Relaxed structures: La6Ni2In2SbS13

A second Sb atom was put on S sites at different distances from the first, in Sb-doped La3NiInS7. All runs used one cell of 24 atoms, in which the atoms and the lattice relaxed.

La6Ni2In2SbS13 (P3), spin-polarized, not the ground state, relaxed in r2SCAN:
{"group": "P3", "cell": {"a": 10.258, "c": 6.496}, "sites": [["In", "1a", 0, 0, 0.3771], ["In", "1b", "1/3", "2/3", 0.9198], ["La", "3d", 0.0414, 0.5666, 0.4939], ["La", "3d", 0.3069, 0.1073, 0.0058], ["Ni", "1c", "2/3", "1/3", 0.3321], ["Ni", "1c", "2/3", "1/3", 0.8212], ["S", "1b", "1/3", "2/3", 0.2931], ["S", "3d", 0.0932, 0.8392, 0.2326], ["S", "3d", 0.1747, 0.4218, 0.7473], ["S", "3d", 0.4514, 0.2053, 0.59], ["S", "3d", 0.5362, 0.4181, 0.0936], ["Sb", "1a", 0, 0, 0.7784]]}

La6Ni2In2SbS13 (P3), spin-polarized, not the ground state, relaxed in PBEsol:
{"group": "P3", "cell": {"a": 10.068, "c": 6.419}, "sites": [["In", "1a", 0, 0, 0.3707], ["In", "1c", "2/3", "1/3", 0.9159], ["La", "3d", 0.1098, 0.803, 0.005], ["La", "3d", 0.4778, 0.0404, 0.4934], ["Ni", "1b", "1/3", "2/3", 0.3394], ["Ni", "1b", "1/3", "2/3", 0.8314], ["S", "1c", "2/3", "1/3", 0.2931], ["S", "3d", 0.1216, 0.5383, 0.0961], ["S", "3d", 0.2076, 0.7524, 0.5929], ["S", "3d", 0.2601, 0.0975, 0.2297], ["S", "3d", 0.4156, 0.2421, 0.745], ["Sb", "1a", 0, 0, 0.7746]]}

La6Ni2In2SbS13 (P3), spin-polarized, not the ground state, relaxed in r2SCAN+rVV10:
{"group": "P3", "cell": {"a": 10.203, "c": 6.438}, "sites": [["In", "1b", "1/3", "2/3", 0.6222], ["In", "1c", "2/3", "1/3", 0.079], ["La", "3d", 0.1353, 0.775, 0.9919], ["La", "3d", 0.3745, 0.1435, 0.5041], ["Ni", "1a", 0, 0, 0.1819], ["Ni", "1a", 0, 0, 0.6718], ["S", "1c", "2/3", "1/3", 0.7038], ["S", "3d", 0.0769, 0.5061, 0.7635], ["S", "3d", 0.0879, 0.8707, 0.4154], ["S", "3d", 0.2171, 0.0856, 0.9122], ["S", "3d", 0.5088, 0.4228, 0.2498], ["Sb", "1b", "1/3", "2/3", 0.2192]]}

La3NiInSbS6 (P1), close pair, spin-polarized, not the ground state, relaxed in r2SCAN:
24
Lattice="-0.0801 0.044 6.6616 10.091 0.3769 -0.1247 -4.717 8.7785 0.1207" pbc="T T T"
La 2.466 7.699 0.026
La -2.101 6.98 0.14
In 5.013 3.344 0.382
Ni -4.647 8.758 1.349
S 7.062 4.472 1.429
S 5.244 1.078 1.539
Sb 0.555 5.827 1.571
Sb 2.935 4.382 1.968
S 0.154 1.88 2.721
S 3.771 8.239 2.708
S -2.977 7.748 2.766
La 7.389 2.156 3.145
La 3.011 1.46 3.503
La 5.426 5.895 3.457
In 0.075 5.995 4.164
Ni 9.994 0.43 4.369
S 5.116 3.197 4.585
S -1.93 4.76 4.988
S -0.057 8.256 5.171
S 1.986 4.986 5.325
S 8.326 1.438 5.812
S 1.569 0.913 6.049
S 5.168 7.28 6.002
La -0.021 3.221 6.645

La3NiInSbS6 (P1), close pair, spin-polarized, not the ground state, relaxed in PBEsol:
24
Lattice="-0.0248 -0.0059 6.3812 10.0129 0.4326 -0.0397 -4.6288 8.6847 0.0123" pbc="T T T"
La 2.527 7.816 0.017
In 5.096 3.354 0.347
S 7.125 4.523 1.312
Sb 0.587 5.81 1.316
Ni -4.374 8.568 1.386
S 5.228 1.088 1.48
Sb 2.888 4.327 1.887
S -2.666 7.53 2.62
S 3.837 8.226 2.646
S 0.21 1.823 2.723
La 7.384 2.213 3.002
La 5.481 5.968 3.251
La 2.966 1.371 3.409
In 0.198 5.84 3.939
S 5.028 3.269 4.264
Ni 9.793 0.544 4.406
S -1.847 4.593 4.627
S 0.069 8.138 4.87
S 2.136 4.732 4.99
S 8.066 1.592 5.65
S 5.183 7.262 5.813
S 1.518 0.81 5.902
La -2.093 6.882 6.334
La -0.054 3.051 6.359

La3NiInSbS6 (P1), close pair, spin-polarized, not the ground state, relaxed in r2SCAN+rVV10:
24
Lattice="-0.0785 0.0401 6.5992 10.0465 0.3679 -0.1218 -4.7023 8.7325 0.1139" pbc="T T T"
La -2.09 6.948 0.147
In 5.003 3.314 0.377
Ni -4.657 8.717 1.315
S 7.044 4.448 1.41
S 5.214 1.044 1.513
Sb 0.539 5.802 1.541
Sb 2.912 4.36 1.919
S 0.148 1.89 2.715
S 3.723 8.179 2.704
S -2.994 7.713 2.769
La 7.359 2.131 3.116
La 5.376 5.852 3.425
La 2.987 1.464 3.459
In 0.066 5.961 4.124
Ni 9.972 0.408 4.326
S 5.093 3.168 4.529
S -1.932 4.721 4.932
S -0.053 8.224 5.104
S 2.005 4.947 5.237
S 8.299 1.42 5.793
S 1.586 0.91 6.016
S 5.147 7.22 5.972
La -0.01 3.201 6.571
La 2.374 7.686 6.605

La3NiInSbS6 (P1), middle pair, spin-polarized, not the ground state, relaxed in r2SCAN:
24
Lattice="-0.1582 -0.0672 6.6714 10.0808 -0.3551 -0.2421 -5.3512 9.1471 0.0312" pbc="T T T"
La 0.334 3.284 0.099
La -2.415 7.462 0.207
In 4.855 2.795 0.481
Ni 4.675 8.715 0.843
Sb 0.275 6.198 1.486
S 4.901 0.612 1.598
S 2.877 3.736 1.609
S 6.67 4.08 1.613
Sb 2.523 7.797 2.436
S -0.145 1.743 2.665
S -3.967 8.028 2.724
La 7.118 1.757 3.294
La 4.592 5.311 3.323
La 2.735 1.369 3.359
In -0.534 5.77 3.989
Ni -5.344 9.095 4.547
S 4.812 2.779 4.722
S 1.675 4.724 4.847
S -0.679 8.165 4.882
S -2.172 4.654 5.343
S 8.465 0.728 5.708
S 4.707 6.833 5.8
La 1.887 7.381 5.874
S 1.66 0.833 6.029

La3NiInSbS6 (P1), middle pair, spin-polarized, not the ground state, relaxed in PBEsol:
24
Lattice="-0.1555 -0.0187 6.5615 9.9032 -0.3485 -0.2407 -5.2543 9.0069 0.0959" pbc="T T T"
La 0.339 3.202 0.102
La -2.418 7.278 0.298
In 4.771 2.766 0.523
Ni 4.658 8.589 0.815
Sb 0.33 6.072 1.494
S 4.882 0.578 1.609
S 2.786 3.69 1.636
S 6.566 4.125 1.61
Sb 2.524 7.805 2.438
S -0.141 1.671 2.607
S -3.935 7.904 2.74
La 2.689 1.309 3.322
La 7.015 1.825 3.265
La 4.463 5.267 3.329
In -0.557 5.757 3.978
Ni -5.239 8.938 4.479
S 4.711 2.763 4.663
S 1.675 4.716 4.798
S -0.717 8.126 4.873
S -2.178 4.601 5.317
S 8.361 0.759 5.582
S 4.606 6.773 5.763
La 1.848 7.354 5.814
S 1.63 0.816 5.968

La3NiInSbS6 (P1), middle pair, spin-polarized, not the ground state, relaxed in r2SCAN+rVV10:
24
Lattice="-0.1633 -0.0703 6.6359 10.0109 -0.3315 -0.2497 -5.2952 9.0729 0.0314" pbc="T T T"
La 0.295 3.273 0.102
La -2.367 7.427 0.205
In 4.832 2.782 0.473
Ni 4.666 8.672 0.831
Sb 0.293 6.16 1.475
S 4.852 0.593 1.574
S 2.868 3.752 1.584
S 6.681 4.042 1.573
Sb 2.545 7.72 2.422
S -0.153 1.745 2.668
S -3.9 7.97 2.725
La 2.699 1.398 3.341
La 7.056 1.716 3.264
La 4.63 5.275 3.299
In -0.545 5.732 3.957
Ni -0.003 -0.051 4.502
S 4.783 2.759 4.689
S 1.654 4.649 4.8
S -0.646 8.136 4.836
S -2.206 4.646 5.296
S 8.372 0.737 5.694
S 4.696 6.778 5.778
La 1.892 7.299 5.831
S 1.634 0.845 6.016

La3NiInSbS6 (P1), far pair, relaxed in r2SCAN:
24
Lattice="-0.1231 -0.0112 6.4793 10.0202 -0.4567 -0.1972 -5.3784 9.7476 0.0945" pbc="T T T"
In 4.938 2.613 0.132
La -2.197 6.931 0.34
S 2.821 3.272 1.263
S 6.284 4.302 1.342
Sb 0.707 6.123 1.312
S 5.229 0.501 1.388
Ni 4.317 8.477 2.176
S -3.778 8.031 2.588
La 3.82 5.494 2.724
La 2.756 0.891 3.034
La 7.294 2.109 3.026
S 0.196 2.257 3.223
S 2.556 9.01 3.227
In -0.242 6.49 3.769
S 4.606 2.882 4.215
Ni 9.533 0.089 4.407
S -1.866 4.955 4.845
S -0.997 8.621 4.82
S 2.013 5.83 4.938
S 1.464 0.595 5.794
S 8.045 1.42 5.857
La 0.424 3.412 5.961
La 1.493 8.678 6.14
Sb 4.709 7.906 6.205

La3NiInSbS6 (P1), far pair, relaxed in PBEsol:
24
Lattice="-0.1673 -0.0959 6.4281 9.9365 -0.383 -0.2596 -5.2834 9.3249 0.0041" pbc="T T T"
In 4.907 2.558 0.081
La -2.111 6.731 0.282
S 2.804 3.248 1.226
Sb 0.77 5.864 1.225
S 5.157 0.391 1.309
S 6.296 4.183 1.312
Ni 4.435 8.566 2.017
S -3.749 7.69 2.503
La 3.848 5.463 2.697
La 2.758 0.873 2.933
La 7.173 1.892 2.914
S 0.084 1.883 2.983
S 2.586 8.338 3.081
In -0.337 6.106 3.627
S 4.575 2.817 4.115
Ni 9.369 0.046 4.366
S -0.987 8.265 4.652
S -1.898 4.621 4.799
S 1.923 5.452 4.822
S 1.492 0.459 5.671
S 7.934 1.333 5.715
La 0.426 3.148 5.823
La 1.485 8.211 5.904
Sb 4.659 7.537 6.11

La3NiInSbS6 (P1), far pair, relaxed in r2SCAN+rVV10:
24
Lattice="-0.147 -0.0089 6.4047 10.008 -0.4564 -0.2323 -5.376 9.6458 0.1166" pbc="T T T"
In 4.94 2.577 0.104
La -2.185 6.927 0.353
S 2.83 3.266 1.222
S 5.189 0.455 1.349
S 6.284 4.274 1.293
Sb 0.698 6.038 1.314
Ni 4.316 8.391 2.129
S -3.777 7.929 2.627
La 3.836 5.466 2.706
La 7.263 2.079 2.944
La 2.727 0.895 2.967
S 0.166 2.241 3.159
S 2.531 8.881 3.156
In -0.287 6.422 3.739
S 4.59 2.863 4.125
Ni 9.502 0.068 4.316
S -0.996 8.578 4.748
S -1.917 4.915 4.818
S 1.987 5.765 4.894
S 1.456 0.56 5.746
S 8.005 1.404 5.779
La 0.393 3.368 5.907
Sb 4.656 7.771 6.092
La 1.474 8.569 6.081
